Computed properties of MnTa2Se4 (C2/m)

MnTa2Se4 was derived from TiTa2Se4 (C2/m) by replacing Ti by Hf, then replacing Hf by Mn.

PBEsol: plane-wave DFT (VASP), gave the structure
PET-OMat-S: machine-learned potential, relaxed for itself
r2SCAN: meta-GGA DFT (VASP), at the PBEsol geometry

Computing times, on virtual CPUs of a shared AMD EPYC server
Method | k-points | One run
PBEsol (VASP) | 12×7×12 | not given
r2SCAN (VASP) | 12×7×12 | not given
PET-OMat-S | n/a | under 1 s on 1 CPU
PBEsol+DMFT (w2dynamics) | 10×6×10 | 13 min on 8 CPUs
One run is the wall time to compute the 7-atom cell from scratch, at fixed geometry with those k-points, plus any analysis of its bands, orbitals and charges, which differs between methods. DMFT's k-points and times are for primitive cells, which can have fewer atoms, and one run covers its bands and all the iterations of its loop.

The formation energy's elemental references include antiferromagnetic fcc Mn. The density of states is a broadened average over interpolated bands, and can be 20% or more from the value at the Fermi level itself. The spins were started parallel, and another order may lie lower.

Property | PBEsol | PET-OMat-S | r2SCAN
Formation energy (eV/atom) | −0.684 | −0.682 | n/a
Spin moment per atom (μB) | 0.64 | n/a | 0.67
Volume per atom (Å³) | 19.24 | 20.13 | n/a
Bulk modulus (GPa) | n/a | 67 | n/a
Density of states at E_F (states/eV per atom) | 0.46 | n/a | 0.34

It has no band gap in PBEsol, and the states at the Fermi level are mainly Ta d and Mn d. Dynamical mean-field theory (PBEsol+DMFT in w2dynamics; U = 6 eV and J = 0.76 eV on Mn d; a static U of 3 eV on Se p) describes the paramagnet at 600 K. Such results depend on U and J, and some true Mott insulators stay metals. The paramagnet is a bad metal, in which d electrons of Mn scatter too strongly to form quasiparticles, so it has no mass enhancement. It has unscreened d moments of up to 4.1 μB.

At 0 K, PET-OMat-S finds no imaginary vibration in a supercell of 56 atoms.

The crystal is monoclinic (C2/m). Its primitive cell in extended XYZ format, in Å:
7
Lattice="0 3.4615 0 -2.6759 0 5.6659 6.9093 -1.7308 -0.0891" pbc="T T T"
Mn 0 0 0
Se 0.2 0 2.529
Se 4.033 1.731 3.047
Se 4.905 0 0.097
Se -0.672 1.731 5.48
Ta 2.668 0 1.74
Ta 1.565 1.731 3.837